Relaxed structures from a DFT study of H on O's site in HfSiO4 (I41/amd)

They can include metastable forms and reference structures, such as a clean host or a free molecule. Learned potentials proposed many of the starting structures, and made any amorphous part.

A periodic cell (HHf16O63Si16, charge -2, net moment 1 μB), relaxed in HSE06:
96
Lattice="6.5812 -6.5812 5.9708 6.5812 6.5812 5.9708 -6.5812 -6.5812 5.9708" pbc="T T T"
O -1.249 -1.672 2.724
O 1.242 -1.627 2.729
Hf 3.244 1.645 3.725
Si -0.007 -1.645 3.753
O 3.302 -0.428 4.149
O 3.285 -2.853 4.152
O 0.008 -2.864 4.828
O -0.029 -0.446 4.845
Hf 0.01 -4.943 5.216
Si 3.291 -1.641 5.224
O 4.47 -4.908 5.601
O -4.413 -4.775 5.555
O 4.478 1.625 5.626
O 2.06 1.65 5.648
O -2.036 -4.933 5.658
O 2.07 -4.94 5.656
O 4.496 -1.663 6.312
O 2.075 -1.634 6.298
H -5.623 -6.079 6.668
Si -3.275 -4.903 6.703
Si 3.299 -4.925 6.72
Hf 6.573 -1.736 6.734
Hf -0.008 -1.645 6.726
Si 3.283 1.647 6.711
Hf 6.575 5.505 6.885
O 0.004 -6.16 7.119
O 6.572 -3.914 7.136
O 6.571 2.813 7.096
O 0.001 -3.729 7.154
O 6.578 0.354 7.177
O -3.306 -6.134 7.763
O 3.29 -6.131 7.806
O -3.287 -3.712 7.806
O 3.278 -3.708 7.793
O 3.299 0.431 7.786
O 3.287 2.865 7.781
Hf -3.309 -8.219 8.201
Hf 3.301 -8.212 8.209
Si 6.492 -5.277 8.17
Si -0.013 -4.958 8.221
Hf 3.274 -1.641 8.219
Si 6.583 1.637 8.183
O -1.218 -8.23 8.632
O 1.208 -8.231 8.639
O 5.357 -1.702 8.636
O 7.789 -1.708 8.629
O -1.225 -1.626 8.601
O 1.204 -1.618 8.609
O -1.253 -5.003 9.256
O 1.216 -4.995 9.27
O 7.757 -4.989 9.297
O 5.377 1.642 9.289
O 7.793 1.642 9.289
O 5.337 -4.886 9.356
Si -0.008 -8.223 9.722
Hf 3.288 -4.923 9.722
Si -0.015 -1.689 9.698
Si 6.576 -1.673 9.704
Hf 3.306 1.671 9.689
Hf 9.872 1.655 9.706
O 3.307 -9.416 10.097
O 3.271 -6.999 10.136
O 3.248 -2.837 10.13
O 9.893 -2.848 10.143
O 3.288 -0.415 10.127
O 9.851 -0.43 10.113
O -0.017 -2.983 10.603
O -0.034 -0.447 10.734
O -0.013 -9.444 10.797
O -0.009 -7.027 10.808
O 6.588 -2.853 10.809
O 6.581 -0.441 10.759
Hf 0.027 -11.56 11.213
Si 3.279 -8.224 11.194
Hf -0.016 -4.9 11.229
Hf 6.565 -4.935 11.161
Si 3.26 -1.626 11.214
Si 9.89 -1.624 11.215
O 2.078 -4.947 11.613
O 4.497 -4.922 11.645
O 2.071 -8.252 12.277
O 4.49 -8.234 12.271
O 2.074 -1.614 12.305
O 4.503 -1.649 12.265
O 8.654 -1.644 12.273
O 11.078 -1.548 12.306
Si 3.274 -4.932 12.699
Hf 6.579 -1.654 12.697
O 6.572 -6.151 13.097
O 6.582 -3.718 13.113
O 3.268 -6.154 13.764
O 3.282 -3.72 13.776
Hf 3.288 -8.225 14.189
Si 6.58 -4.943 14.176
O 7.811 -4.954 15.226
O 5.356 -4.942 15.234

A periodic cell (HHf16O63Si16, charge -3), relaxed in HSE06:
96
Lattice="6.5812 -6.5812 5.9708 6.5812 6.5812 5.9708 -6.5812 -6.5812 5.9708" pbc="T T T"
Hf -0.006 -0.992 0.934
H 1.055 0.549 0.959
O -1.261 -1.705 2.725
O 1.272 -1.71 2.743
Si 0 -1.63 3.728
Hf 3.23 1.648 3.721
O 3.3 -2.85 4.142
O 3.3 -0.425 4.153
O -0.004 -2.852 4.825
O -0.015 -0.446 4.839
Hf 0.002 -4.929 5.209
Si 3.296 -1.643 5.218
O -4.421 -4.818 5.549
O 4.435 -4.859 5.568
O 4.479 1.624 5.62
O -2.042 -4.929 5.655
O 2.054 -4.935 5.657
O 2.062 1.653 5.655
O 4.497 -1.664 6.31
O 2.079 -1.643 6.29
Si -3.284 -4.913 6.701
Si 3.293 -4.924 6.712
Hf 6.578 -1.772 6.734
Hf -0.005 -1.639 6.715
Si 3.289 1.646 6.708
O 0 -6.156 7.115
O 6.57 2.78 7.079
O 6.609 -3.869 7.153
O -0.003 -3.723 7.152
O 6.579 0.327 7.183
O -3.265 -6.134 7.774
O 3.271 -6.133 7.793
O -3.292 -3.71 7.793
O 3.28 -3.709 7.788
O 3.311 0.425 7.776
O 3.293 2.864 7.777
Si 6.506 -5.345 8.107
Hf -3.318 -8.216 8.195
Hf 3.311 -8.213 8.198
Si -0.01 -4.955 8.219
Hf 3.281 -1.643 8.214
Si 6.579 1.617 8.175
O -1.216 -8.229 8.628
O 1.211 -8.234 8.635
O 5.359 -1.707 8.639
O 7.801 -1.699 8.639
O -1.218 -1.61 8.606
O 1.213 -1.616 8.599
O -1.249 -4.997 9.252
O 1.227 -4.997 9.256
O 7.768 -4.951 9.313
O 5.344 -4.896 9.335
O 5.373 1.638 9.284
O 7.79 1.641 9.282
Si -0.007 -8.222 9.72
Hf 3.311 -4.927 9.708
Si 0 -1.683 9.7
Si 6.58 -1.667 9.703
Hf 3.291 1.666 9.687
Hf 9.872 1.663 9.695
O 3.294 -9.424 10.101
O 3.279 -7.004 10.129
O 3.248 -2.84 10.129
O 9.901 -2.842 10.136
O 3.301 -0.421 10.116
O 9.851 -0.423 10.111
O -0.006 -2.995 10.575
O 0.013 -0.443 10.738
O -0.023 -9.434 10.796
O -0.002 -7.016 10.792
O 6.583 -2.843 10.809
O 6.579 -0.432 10.754
Hf 6.573 -4.931 11.123
Si 3.281 -8.226 11.19
Hf -0.012 -4.904 11.223
Si 3.265 -1.624 11.21
Si 9.887 -1.62 11.211
Hf -0.015 -11.582 11.266
O 2.084 -4.952 11.603
O 4.502 -4.925 11.631
O 2.077 -8.248 12.274
O 4.493 -8.232 12.268
O 4.511 -1.652 12.255
O 2.085 -1.591 12.303
O 8.645 -1.649 12.261
O 11.067 -1.547 12.303
Si 3.281 -4.935 12.687
Hf 6.577 -1.654 12.697
O 6.573 -6.152 13.085
O 6.576 -3.716 13.111
O 3.269 -6.157 13.752
O 3.293 -3.723 13.762
Hf 3.293 -8.226 14.187
Si 6.583 -4.946 14.171
O 5.353 -4.959 15.222
O 7.827 -4.963 15.197

A periodic cell (HHf16O63Si16, charge +1), relaxed in DD-RSH-CAM:
96
Lattice="6.5812 -6.5812 5.9708 6.5812 6.5812 5.9708 -6.5812 -6.5812 5.9708" pbc="T T T"
O -1.19 -1.63 2.628
O 1.19 -1.634 2.628
Si 0 -1.635 3.73
Hf 3.302 1.645 3.735
O 3.294 -2.857 4.148
O 3.283 -0.446 4.148
O -0.002 -2.846 4.794
O 0.003 -0.431 4.8
Hf 0 -4.928 5.229
Si 3.288 -1.651 5.226
O -2.106 -4.932 5.634
O 2.106 -4.929 5.634
O 2.09 1.647 5.644
O 4.504 1.639 5.64
O -4.538 -4.97 5.658
O 4.539 -4.972 5.659
O 4.501 -1.654 6.293
O 2.085 -1.649 6.308
Si -3.309 -4.939 6.714
Si 3.308 -4.94 6.715
Hf 0 -1.636 6.726
Hf 6.581 -1.642 6.718
Si 3.297 1.643 6.715
Hf 6.581 4.779 6.724
O 0.001 -6.125 7.118
O 6.58 -3.803 7.08
O 0 -3.716 7.136
O 6.582 0.412 7.132
O 6.58 2.801 7.127
H 6.593 -6.133 7.387
O -3.306 -6.142 7.793
O 3.302 -6.143 7.792
O -3.295 -3.734 7.789
O 3.297 -3.734 7.79
O 3.297 0.44 7.794
O 3.306 2.848 7.792
Hf -3.284 -8.226 8.209
Hf 3.284 -8.226 8.207
Si 0 -4.927 8.201
Hf 3.286 -1.649 8.212
Si 6.582 1.599 8.219
Si 6.583 -4.879 8.257
O -1.205 -8.209 8.613
O 1.205 -8.21 8.613
O 5.381 -1.664 8.616
O 7.782 -1.667 8.616
O -1.2 -1.602 8.658
O 1.201 -1.603 8.659
O -1.202 -4.94 9.279
O 1.202 -4.939 9.279
O 5.369 -4.919 9.288
O 7.794 -4.911 9.291
O 5.378 1.63 9.285
O 7.785 1.632 9.284
Si 0 -8.2 9.679
Hf 3.28 -4.937 9.703
Si 0 -1.605 9.74
Si 6.581 -1.648 9.698
Hf 3.305 1.637 9.695
Hf 9.858 1.637 9.696
O 3.29 -9.438 10.119
O 3.296 -7.028 10.118
O 3.28 -2.852 10.12
O 9.885 -2.852 10.119
O 3.293 -0.441 10.12
O 9.869 -0.44 10.121
O 0 -9.412 10.749
O 0.001 -7.019 10.773
O 0 -2.848 10.784
O 6.578 -2.849 10.774
O 6.582 -0.437 10.768
O 0 -0.424 10.88
Hf 0 -11.444 11.085
Si 3.294 -8.232 11.197
Hf 0 -4.965 11.169
Hf 6.582 -4.93 11.211
Si 3.283 -1.647 11.194
Si 9.879 -1.647 11.194
O 2.077 -4.941 11.61
O 4.491 -4.936 11.613
O 2.081 -8.236 12.264
O 4.497 -8.227 12.279
O 2.071 -1.649 12.27
O 4.487 -1.645 12.271
O 8.675 -1.648 12.269
O 11.091 -1.648 12.27
Si 3.285 -4.938 12.686
Hf 6.581 -1.632 12.668
O 6.581 -6.131 13.092
O 6.581 -3.717 13.092
O 3.284 -6.141 13.765
O 3.278 -3.733 13.762
Hf 3.295 -8.23 14.184
Si 6.582 -4.923 14.152
O 5.383 -4.921 15.238
O 7.78 -4.921 15.238

A periodic cell (HHf16O63Si16, net moment 1 μB), relaxed in DD-RSH-CAM:
96
Lattice="6.5812 -6.5812 5.9708 6.5812 6.5812 5.9708 -6.5812 -6.5812 5.9708" pbc="T T T"
O -1.204 -1.614 2.621
O 1.205 -1.614 2.622
Si 0 -1.609 3.695
Hf 3.297 1.655 3.744
O 3.293 -2.848 4.144
O 3.292 -0.437 4.147
O 0.001 -2.823 4.774
O 0 -0.411 4.782
Hf -0.001 -4.918 5.212
Si 3.294 -1.643 5.218
O -4.506 -4.964 5.636
O 4.505 -4.963 5.635
O -2.091 -4.934 5.641
O 2.092 -4.934 5.64
O 4.505 1.643 5.637
O 2.096 1.645 5.67
O 4.499 -1.652 6.295
O 2.088 -1.639 6.288
Hf 6.582 4.862 6.616
Si -3.303 -4.937 6.713
Si 3.302 -4.937 6.712
Hf 6.583 -1.679 6.713
Hf -0.001 -1.64 6.68
Si 3.308 1.645 6.724
O 0 -6.13 7.122
O 6.581 -3.82 7.122
O 0 -3.724 7.115
O 6.581 0.407 7.14
O 6.581 2.812 7.118
H 6.58 -6.149 7.649
O -3.321 -6.134 7.797
O 3.322 -6.134 7.797
O -3.298 -3.729 7.782
O 3.298 -3.729 7.782
O 3.317 0.438 7.794
O 3.314 2.852 7.794
Hf -3.299 -8.222 8.204
Hf 3.299 -8.222 8.207
Si 0 -4.926 8.196
Hf 3.296 -1.648 8.202
Si 6.582 1.619 8.206
Si 6.581 -4.866 8.338
O -1.205 -8.222 8.624
O 1.205 -8.222 8.623
O -1.207 -1.655 8.602
O 1.207 -1.655 8.601
O 5.381 -1.674 8.627
O 7.782 -1.674 8.628
O -1.204 -4.934 9.27
O 1.205 -4.934 9.27
O 5.379 1.643 9.282
O 7.784 1.643 9.283
O 5.358 -4.795 9.376
O 7.804 -4.795 9.376
Si 0 -8.227 9.697
Hf 3.284 -4.927 9.717
Si 0 -1.663 9.666
Si 6.581 -1.638 9.708
Hf 3.3 1.644 9.7
Hf 9.863 1.644 9.698
O 3.289 -9.43 10.115
O 3.289 -7.017 10.118
O 3.279 -2.846 10.117
O 9.884 -2.845 10.116
O 3.3 -0.44 10.108
O 9.863 -0.441 10.108
O 0 -2.876 10.74
O -0.001 -9.419 10.783
O 0 -7.023 10.773
O 6.582 -2.811 10.819
O 0 -0.473 10.757
O 6.581 -0.417 10.763
Hf 0.001 -11.533 11.114
Si 3.288 -8.225 11.188
Hf 0 -4.967 11.185
Hf 6.581 -4.905 11.235
Si 3.296 -1.64 11.185
Si 9.866 -1.64 11.185
O 2.077 -4.938 11.608
O 4.485 -4.936 11.642
O 2.083 -1.646 12.246
O 11.079 -1.646 12.246
O 2.083 -8.233 12.265
O 4.493 -8.22 12.258
O 4.491 -1.631 12.27
O 8.672 -1.631 12.271
Si 3.273 -4.937 12.696
Hf 6.581 -1.628 12.689
O 6.582 -6.145 13.092
O 6.582 -3.725 13.111
O 3.264 -6.144 13.765
O 3.267 -3.728 13.764
Hf 3.285 -8.231 14.17
Si 6.581 -4.944 14.165
O 5.365 -4.956 15.221
O 7.798 -4.956 15.22

A periodic cell (HHf16O63Si16, charge -1), relaxed in DD-RSH-CAM:
96
Lattice="6.5812 -6.5812 5.9708 6.5812 6.5812 5.9708 -6.5812 -6.5812 5.9708" pbc="T T T"
O -1.242 -1.721 2.708
O 1.195 -1.56 2.673
Si -0.02 -1.636 3.746
Hf 3.232 1.64 3.721
O 3.292 -0.439 4.149
O 3.271 -2.846 4.16
O 0.037 -2.847 4.815
O -0.052 -0.446 4.834
Hf 0.02 -4.934 5.223
Si 3.283 -1.64 5.23
O 4.502 -4.962 5.637
O -4.407 -4.797 5.567
O 2.067 1.643 5.642
O 4.474 1.643 5.64
O -2.038 -4.927 5.659
O 2.098 -4.944 5.654
O 4.489 -1.659 6.307
O 2.079 -1.624 6.309
H -5.687 -6.263 6.527
Si -3.267 -4.909 6.705
Si 3.309 -4.936 6.728
Hf 6.57 -1.695 6.732
Hf -0.014 -1.642 6.721
Si 3.276 1.646 6.714
Hf 6.591 5.212 6.797
O 0.008 -6.142 7.14
O 6.571 -3.937 7.118
O 0.006 -3.73 7.146
O 6.595 2.87 7.13
O 6.574 0.428 7.151
O -3.308 -6.138 7.756
O 3.284 -6.127 7.821
O -3.297 -3.728 7.808
O 3.279 -3.718 7.788
O 3.29 0.441 7.794
O 3.273 2.854 7.787
Hf -3.295 -8.225 8.205
Hf 3.295 -8.215 8.219
Si 6.443 -5.223 8.205
Si -0.017 -4.938 8.223
Hf 3.271 -1.644 8.221
Si 6.59 1.668 8.197
O -1.212 -8.226 8.641
O 1.198 -8.222 8.643
O -1.231 -1.666 8.598
O 5.367 -1.675 8.629
O 7.769 -1.684 8.62
O 1.182 -1.622 8.638
O -1.241 -4.951 9.274
O 7.729 -5.024 9.284
O 1.185 -4.935 9.298
O 7.791 1.649 9.291
O 5.387 1.659 9.287
O 5.326 -4.846 9.386
Si -0.007 -8.216 9.722
Hf 3.276 -4.925 9.733
Si -0.045 -1.665 9.699
Si 6.573 -1.659 9.706
Hf 9.881 1.644 9.718
Hf 3.316 1.669 9.695
O 3.291 -9.413 10.105
O 3.274 -7.008 10.142
O 3.276 -2.834 10.117
O 9.864 -2.849 10.139
O 3.284 -0.426 10.139
O 9.857 -0.447 10.115
O -0.031 -2.868 10.741
O -0.136 -0.43 10.732
O 0.002 -9.429 10.797
O -0.014 -7.022 10.803
O 6.596 -2.839 10.802
O 6.582 -0.439 10.765
Hf 0.064 -11.537 11.188
Si 3.275 -8.225 11.197
Hf -0.021 -4.893 11.224
Hf 6.555 -4.928 11.178
Si 3.287 -1.643 11.207
Si 9.877 -1.636 11.21
O 2.075 -4.932 11.627
O 4.481 -4.922 11.66
O 2.071 -8.243 12.276
O 4.479 -8.241 12.271
O 2.101 -1.697 12.288
O 4.505 -1.646 12.272
O 8.665 -1.636 12.281
O 11.07 -1.591 12.297
Si 3.268 -4.931 12.712
Hf 6.586 -1.643 12.698
O 6.568 -6.142 13.112
O 6.588 -3.721 13.112
O 3.269 -6.147 13.775
O 3.278 -3.729 13.791
Hf 3.276 -8.23 14.184
Si 6.575 -4.932 14.177
O 5.367 -4.916 15.241
O 7.789 -4.943 15.246

A periodic cell (HHf16O63Si16, charge -2, net moment 1 μB), relaxed in DD-RSH-CAM:
96
Lattice="6.5812 -6.5812 5.9708 6.5812 6.5812 5.9708 -6.5812 -6.5812 5.9708" pbc="T T T"
O -1.243 -1.665 2.727
O 1.235 -1.621 2.732
Hf 3.249 1.645 3.729
Si -0.007 -1.644 3.753
O 3.284 -2.846 4.153
O 3.3 -0.435 4.151
O 0.007 -2.857 4.825
O -0.027 -0.452 4.843
Hf 0.009 -4.944 5.218
Si 3.291 -1.641 5.223
O 4.458 -4.908 5.602
O -4.401 -4.782 5.555
O 4.472 1.627 5.629
O -2.041 -4.932 5.661
O 2.074 -4.939 5.659
O 2.07 1.65 5.653
O 4.488 -1.663 6.308
O 2.084 -1.635 6.293
H -5.627 -6.077 6.656
Si -3.273 -4.903 6.704
Si 3.296 -4.925 6.72
Hf 6.573 -1.728 6.727
Hf -0.008 -1.645 6.722
Si 3.285 1.647 6.713
Hf 6.573 5.524 6.88
O 0.004 -6.153 7.122
O 6.569 -3.921 7.133
O 6.571 2.779 7.102
O 0.001 -3.738 7.154
O 6.578 0.349 7.18
O -3.305 -6.123 7.765
O 3.289 -6.122 7.806
O -3.287 -3.719 7.804
O 3.281 -3.716 7.792
O 3.298 0.438 7.785
O 3.289 2.857 7.782
Hf -3.313 -8.219 8.199
Hf 3.302 -8.212 8.207
Si 6.495 -5.249 8.189
Si -0.011 -4.957 8.22
Hf 3.275 -1.641 8.216
Si 6.582 1.617 8.189
O -1.212 -8.229 8.635
O 1.2 -8.23 8.641
O 5.366 -1.702 8.636
O 7.781 -1.707 8.63
O -1.217 -1.634 8.596
O 1.197 -1.628 8.602
O -1.243 -4.998 9.254
O 1.209 -4.99 9.268
O 7.75 -4.979 9.311
O 5.383 1.632 9.291
O 7.784 1.632 9.291
O 5.345 -4.882 9.369
Si -0.008 -8.222 9.721
Hf 3.286 -4.924 9.726
Si -0.014 -1.695 9.689
Si 6.576 -1.674 9.704
Hf 3.306 1.67 9.69
Hf 9.871 1.655 9.708
O 3.306 -9.409 10.099
O 3.272 -7.006 10.137
O 3.254 -2.829 10.13
O 9.888 -2.839 10.143
O 3.291 -0.424 10.126
O 9.851 -0.437 10.114
O -0.017 -2.981 10.593
O -0.031 -0.458 10.718
O -0.011 -9.434 10.795
O -0.009 -7.032 10.802
O 6.587 -2.846 10.807
O 6.581 -0.45 10.758
Hf 0.026 -11.563 11.205
Si 3.279 -8.223 11.193
Hf -0.015 -4.897 11.232
Hf 6.566 -4.934 11.174
Si 3.268 -1.625 11.212
Si 9.882 -1.623 11.214
O 2.085 -4.946 11.616
O 4.488 -4.924 11.651
O 2.079 -8.251 12.274
O 4.482 -8.232 12.267
O 2.092 -1.607 12.303
O 4.5 -1.648 12.264
O 8.656 -1.643 12.271
O 11.06 -1.545 12.305
Si 3.273 -4.932 12.701
Hf 6.579 -1.654 12.698
O 6.572 -6.145 13.102
O 6.581 -3.725 13.117
O 3.268 -6.147 13.764
O 3.279 -3.728 13.776
Hf 3.289 -8.225 14.187
Si 6.579 -4.943 14.176
O 7.803 -4.952 15.224
O 5.362 -4.942 15.231

A periodic cell (HHf16O63Si16, charge -3), relaxed in DD-RSH-CAM:
96
Lattice="6.5812 -6.5812 5.9708 6.5812 6.5812 5.9708 -6.5812 -6.5812 5.9708" pbc="T T T"
Hf -0.008 -0.962 0.93
H 1.057 0.559 0.959
O -1.252 -1.689 2.729
O 1.262 -1.69 2.749
Si -0.001 -1.636 3.733
Hf 3.237 1.647 3.722
O 3.294 -2.841 4.143
O 3.3 -0.433 4.155
O -0.004 -2.85 4.822
O -0.015 -0.458 4.84
Hf 0.002 -4.937 5.211
Si 3.295 -1.643 5.218
O -4.405 -4.82 5.548
O 4.42 -4.858 5.568
O 4.471 1.625 5.622
O -2.046 -4.929 5.658
O 2.057 -4.936 5.659
O 2.073 1.653 5.658
O 4.486 -1.664 6.307
O 2.087 -1.643 6.288
Si -3.28 -4.912 6.701
Si 3.289 -4.923 6.711
Hf 6.578 -1.768 6.731
Hf -0.005 -1.64 6.715
Si 3.291 1.646 6.709
O -0.001 -6.149 7.117
O -0.003 -3.734 7.15
O 6.57 2.739 7.085
O 6.605 -3.871 7.153
O 6.579 0.316 7.193
O -3.261 -6.123 7.774
O 3.273 -6.124 7.79
O -3.293 -3.717 7.79
O 3.282 -3.716 7.786
O 3.31 0.433 7.774
O 3.296 2.855 7.777
Si 6.515 -5.315 8.118
Hf -3.322 -8.215 8.194
Hf 3.314 -8.213 8.198
Si -0.009 -4.955 8.217
Hf 3.283 -1.645 8.213
Si 6.579 1.594 8.183
O -1.208 -8.227 8.628
O 1.202 -8.231 8.635
O 5.366 -1.708 8.642
O 7.793 -1.702 8.643
O -1.21 -1.618 8.605
O 1.205 -1.625 8.597
O -1.239 -4.991 9.248
O 1.22 -4.992 9.251
O 5.351 -4.896 9.34
O 7.764 -4.948 9.32
O 5.38 1.624 9.286
O 7.782 1.627 9.285
Si -0.007 -8.216 9.718
Hf 3.309 -4.928 9.707
Si 0 -1.685 9.697
Si 6.579 -1.672 9.703
Hf 3.289 1.665 9.688
Hf 9.872 1.663 9.697
O 3.297 -9.415 10.102
O 3.278 -7.012 10.131
O 3.251 -2.832 10.131
O 9.897 -2.833 10.138
O 3.301 -0.431 10.115
O 9.851 -0.431 10.111
O -0.005 -2.989 10.57
O 0.013 -0.452 10.725
O -0.022 -9.416 10.796
O -0.002 -7.017 10.786
O 6.583 -2.839 10.809
O 6.579 -0.446 10.752
Hf 6.573 -4.933 11.125
Si 3.282 -8.226 11.189
Hf -0.011 -4.897 11.222
Si 3.27 -1.624 11.209
Si 9.881 -1.619 11.21
Hf -0.016 -11.581 11.258
O 2.094 -4.953 11.603
O 4.492 -4.927 11.635
O 2.086 -8.248 12.272
O 4.484 -8.231 12.265
O 4.507 -1.652 12.253
O 2.104 -1.584 12.303
O 8.649 -1.648 12.259
O 11.048 -1.542 12.303
Si 3.279 -4.936 12.688
Hf 6.577 -1.656 12.696
O 6.573 -6.144 13.088
O 6.576 -3.727 13.111
O 3.269 -6.149 13.751
O 3.286 -3.732 13.761
Hf 3.291 -8.226 14.186
Si 6.583 -4.947 14.17
O 5.359 -4.956 15.216
O 7.82 -4.96 15.192
